Relaxed structures: Sc3InN4

In Sc3InN4, one N atom in 16 (site 3 of 4) was replaced by C or O. All runs used one cell of 32 atoms, in which the atoms and the lattice relaxed.

Sc3InN4 (Cmmm), relaxed in N12 (VASP):
{"group": "Cmmm", "cell": {"a": 6.354, "b": 12.728, "c": 4.497}, "sites": [["In", "4j", 0, 0.1241, 0.5], ["N", "4f", 0.25, 0.25, 0.5], ["N", "4h", 0.2349, 0.5, 0.5], ["N", "4i", 0, 0.1232, 0], ["N", "4i", 0, 0.3732, 0], ["Sc", "4e", 0.25, 0.25, 0], ["Sc", "4g", 0.2493, 0.5, 0], ["Sc", "4j", 0, 0.3743, 0.5]]}

Sc3InN4 (Cmmm), relaxed in r2SCAN+rVV10 (our DFT code):
{"group": "Cmmm", "cell": {"a": 6.401, "b": 12.829, "c": 4.533}, "sites": [["In", "4j", 0, 0.1245, 0.5], ["N", "4f", 0.25, 0.25, 0.5], ["N", "4h", 0.2375, 0.5, 0.5], ["N", "4i", 0, 0.1235, 0], ["N", "4i", 0, 0.3735, 0], ["Sc", "4e", 0.25, 0.25, 0], ["Sc", "4g", 0.2496, 0.5, 0], ["Sc", "4j", 0, 0.3746, 0.5]]}

Sc3InN4 (Cmmm), relaxed in HSE06 (our DFT code):
{"group": "Cmmm", "cell": {"a": 6.399, "b": 12.823, "c": 4.532}, "sites": [["In", "4j", 0, 0.1245, 0.5], ["N", "4f", 0.25, 0.25, 0.5], ["N", "4h", 0.2376, 0.5, 0.5], ["N", "4i", 0, 0.1234, 0], ["N", "4i", 0, 0.3734, 0], ["Sc", "4e", 0.25, 0.25, 0], ["Sc", "4g", 0.2497, 0.5, 0], ["Sc", "4j", 0, 0.3746, 0.5]]}

C substituting for N (site 3 of 4) in Sc3InN4 (Cmmm), 1 in 16, spin-polarized, relaxed in r2SCAN (our DFT code):
{"group": "C2/m", "cell": {"a": 12.863, "b": 9.12, "c": 7.21, "beta": 116.78}, "sites": [["C", "2d", 0, 0.5, 0.5], ["In", "4i", 0.186, 0.5, 0.7477], ["In", "4i", 0.1881, 0, 0.7521], ["N", "2c", 0, 0, 0.5], ["N", "4i", 0.1185, 0.5, 0.0012], ["N", "4i", 0.1198, 0, 0.002], ["N", "4i", 0.2484, 0, 0.5004], ["N", "8j", 0.0635, 0.2489, 0.2525], ["N", "8j", 0.1891, 0.2482, 0.7544], ["Sc", "4f", 0.25, 0.25, 0.5], ["Sc", "4h", 0, 0.2471, 0.5], ["Sc", "4i", 0.0638, 0, 0.2504], ["Sc", "4i", 0.0643, 0.5, 0.2488], ["Sc", "8j", 0.125, 0.2495, 0.9995]]}

C substituting for N (site 3 of 4) in Sc3InN4 (Cmmm), 1 in 16, spin-polarized, relaxed in PBEsol (our DFT code):
{"group": "C2/m", "cell": {"a": 12.79, "b": 9.072, "c": 7.164, "beta": 116.73}, "sites": [["C", "2d", 0, 0.5, 0.5], ["In", "4i", 0.1856, 0.5, 0.7471], ["In", "4i", 0.1882, 0, 0.7528], ["N", "2c", 0, 0, 0.5], ["N", "4i", 0.1172, 0.5, 0.0009], ["N", "4i", 0.1188, 0, 0.0019], ["N", "4i", 0.2484, 0, 0.5006], ["N", "8j", 0.0636, 0.249, 0.253], ["N", "8j", 0.1893, 0.2482, 0.7549], ["Sc", "4f", 0.25, 0.25, 0.5], ["Sc", "4h", 0, 0.2469, 0.5], ["Sc", "4i", 0.0637, 0, 0.2509], ["Sc", "4i", 0.0643, 0.5, 0.2493], ["Sc", "8j", 0.125, 0.2494, 0.9996]]}

C substituting for N (site 3 of 4) in Sc3InN4 (Cmmm), 1 in 16, spin-polarized, relaxed in N12 (VASP):
{"group": "C2/m", "cell": {"a": 12.74, "b": 9.028, "c": 7.133, "beta": 116.77}, "sites": [["C", "2d", 0, 0.5, 0.5], ["In", "4i", 0.1855, 0.5, 0.7474], ["In", "4i", 0.1883, 0, 0.7534], ["N", "2c", 0, 0, 0.5], ["N", "4i", 0.117, 0.5, 0.0012], ["N", "4i", 0.1185, 0, 0.002], ["N", "4i", 0.2483, 0, 0.5005], ["N", "8j", 0.0636, 0.249, 0.2533], ["N", "8j", 0.1894, 0.2482, 0.7552], ["Sc", "4f", 0.25, 0.25, 0.5], ["Sc", "4h", 0, 0.2475, 0.5], ["Sc", "4i", 0.0639, 0, 0.2514], ["Sc", "4i", 0.0642, 0.5, 0.2498], ["Sc", "8j", 0.125, 0.2494, 0.9996]]}

C substituting for N (site 3 of 4) in Sc3InN4 (Cmmm), 1 in 16, spin-polarized, relaxed in r2SCAN+rVV10 (our DFT code):
{"group": "C2/m", "cell": {"a": 12.834, "b": 9.1, "c": 7.195, "beta": 116.77}, "sites": [["C", "2d", 0, 0.5, 0.5], ["In", "4i", 0.1861, 0.5, 0.7478], ["In", "4i", 0.1881, 0, 0.7522], ["N", "2c", 0, 0, 0.5], ["N", "4i", 0.1186, 0.5, 0.0011], ["N", "4i", 0.1198, 0, 0.0019], ["N", "4i", 0.2484, 0, 0.5004], ["N", "8j", 0.0635, 0.2489, 0.2525], ["N", "8j", 0.1891, 0.2482, 0.7543], ["Sc", "4f", 0.25, 0.25, 0.5], ["Sc", "4h", 0, 0.2471, 0.5], ["Sc", "4i", 0.0637, 0, 0.2505], ["Sc", "4i", 0.0643, 0.5, 0.249], ["Sc", "8j", 0.1249, 0.2496, 0.9995]]}

C substituting for N (site 3 of 4) in Sc3InN4 (Cmmm), 1 in 16, spin-polarized, relaxed in HSE06 (our DFT code):
{"group": "C2/m", "cell": {"a": 12.808, "b": 9.118, "c": 7.183, "beta": 116.77}, "sites": [["C", "2d", 0, 0.5, 0.5], ["In", "4i", 0.1869, 0.5, 0.7496], ["In", "4i", 0.188, 0, 0.7521], ["N", "2c", 0, 0, 0.5], ["N", "4i", 0.1186, 0.5, 0.0005], ["N", "4i", 0.1204, 0, 0.0018], ["N", "4i", 0.2493, 0, 0.5008], ["N", "8j", 0.0637, 0.2485, 0.2517], ["N", "8j", 0.1891, 0.2482, 0.7539], ["Sc", "4f", 0.25, 0.25, 0.5], ["Sc", "4h", 0, 0.2468, 0.5], ["Sc", "4i", 0.0634, 0, 0.2511], ["Sc", "4i", 0.0642, 0.5, 0.2491], ["Sc", "8j", 0.1247, 0.2492, 0.9999]]}

O substituting for N (site 3 of 4) in Sc3InN4 (Cmmm), 1 in 16, relaxed in r2SCAN (our DFT code):
{"group": "C2/m", "cell": {"a": 12.833, "b": 9.062, "c": 7.171, "beta": 116.31}, "sites": [["In", "4i", 0.1877, 0.5, 0.7499], ["In", "4i", 0.1935, 0, 0.7585], ["N", "2d", 0, 0.5, 0.5], ["N", "4i", 0.1186, 0.5, 0.9981], ["N", "4i", 0.119, 0, 0.9981], ["N", "4i", 0.2482, 0, 0.4994], ["N", "8j", 0.0626, 0.2492, 0.2523], ["N", "8j", 0.1863, 0.2481, 0.75], ["O", "2c", 0, 0, 0.5], ["Sc", "4f", 0.25, 0.25, 0.5], ["Sc", "4h", 0, 0.2549, 0.5], ["Sc", "4i", 0.063, 0.5, 0.2496], ["Sc", "4i", 0.0649, 0, 0.2476], ["Sc", "8j", 0.1231, 0.2499, 0.9973]]}

O substituting for N (site 3 of 4) in Sc3InN4 (Cmmm), 1 in 16, relaxed in PBEsol (our DFT code):
{"group": "C2/m", "cell": {"a": 12.762, "b": 9.013, "c": 7.132, "beta": 116.32}, "sites": [["In", "4i", 0.1878, 0.5, 0.7501], ["In", "4i", 0.1937, 0, 0.7592], ["N", "2d", 0, 0.5, 0.5], ["N", "4i", 0.1177, 0.5, 0.998], ["N", "4i", 0.118, 0, 0.998], ["N", "4i", 0.2482, 0, 0.4994], ["N", "8j", 0.0627, 0.2494, 0.2524], ["N", "8j", 0.1864, 0.2482, 0.7502], ["O", "2c", 0, 0, 0.5], ["Sc", "4f", 0.25, 0.25, 0.5], ["Sc", "4h", 0, 0.2548, 0.5], ["Sc", "4i", 0.0631, 0.5, 0.25], ["Sc", "4i", 0.0648, 0, 0.2481], ["Sc", "8j", 0.123, 0.2499, 0.9974]]}

O substituting for N (site 3 of 4) in Sc3InN4 (Cmmm), 1 in 16, relaxed in N12 (VASP):
{"group": "C2/m", "cell": {"a": 12.713, "b": 8.972, "c": 7.1, "beta": 116.33}, "sites": [["In", "4i", 0.188, 0.5, 0.7508], ["In", "4i", 0.1937, 0, 0.7595], ["N", "2d", 0, 0.5, 0.5], ["N", "4i", 0.1174, 0.5, 0.9981], ["N", "4i", 0.1177, 0, 0.9979], ["N", "4i", 0.2481, 0, 0.4993], ["N", "8j", 0.0627, 0.2494, 0.2524], ["N", "8j", 0.1863, 0.2481, 0.7502], ["O", "2c", 0, 0, 0.5], ["Sc", "4f", 0.25, 0.25, 0.5], ["Sc", "4h", 0, 0.2551, 0.5], ["Sc", "4i", 0.0632, 0.5, 0.2502], ["Sc", "4i", 0.065, 0, 0.2481], ["Sc", "8j", 0.1229, 0.2501, 0.9973]]}

O substituting for N (site 3 of 4) in Sc3InN4 (Cmmm), 1 in 16, relaxed in r2SCAN+rVV10 (our DFT code):
{"group": "C2/m", "cell": {"a": 12.805, "b": 9.042, "c": 7.155, "beta": 116.32}, "sites": [["In", "4i", 0.1877, 0.5, 0.75], ["In", "4i", 0.1934, 0, 0.7585], ["N", "2d", 0, 0.5, 0.5], ["N", "4i", 0.1186, 0.5, 0.9982], ["N", "4i", 0.119, 0, 0.9981], ["N", "4i", 0.2482, 0, 0.4994], ["N", "8j", 0.0626, 0.2492, 0.2524], ["N", "8j", 0.1864, 0.2481, 0.75], ["O", "2c", 0, 0, 0.5], ["Sc", "4f", 0.25, 0.25, 0.5], ["Sc", "4h", 0, 0.2548, 0.5], ["Sc", "4i", 0.063, 0.5, 0.2497], ["Sc", "4i", 0.0648, 0, 0.2478], ["Sc", "8j", 0.1231, 0.2499, 0.9974]]}

O substituting for N (site 3 of 4) in Sc3InN4 (Cmmm), 1 in 16, relaxed in HSE06 (our DFT code):
{"group": "C2/m", "cell": {"a": 12.797, "b": 9.049, "c": 7.146, "beta": 116.32}, "sites": [["In", "4i", 0.1877, 0.5, 0.75], ["In", "4i", 0.194, 0, 0.7591], ["N", "2d", 0, 0.5, 0.5], ["N", "4i", 0.1185, 0.5, 0.998], ["N", "4i", 0.1189, 0, 0.9979], ["N", "4i", 0.2482, 0, 0.4994], ["N", "8j", 0.0627, 0.2492, 0.2527], ["N", "8j", 0.1864, 0.2481, 0.7503], ["O", "2c", 0, 0, 0.5], ["Sc", "4f", 0.25, 0.25, 0.5], ["Sc", "4h", 0, 0.255, 0.5], ["Sc", "4i", 0.063, 0.5, 0.2499], ["Sc", "4i", 0.0649, 0, 0.2479], ["Sc", "8j", 0.1232, 0.2498, 0.9973]]}
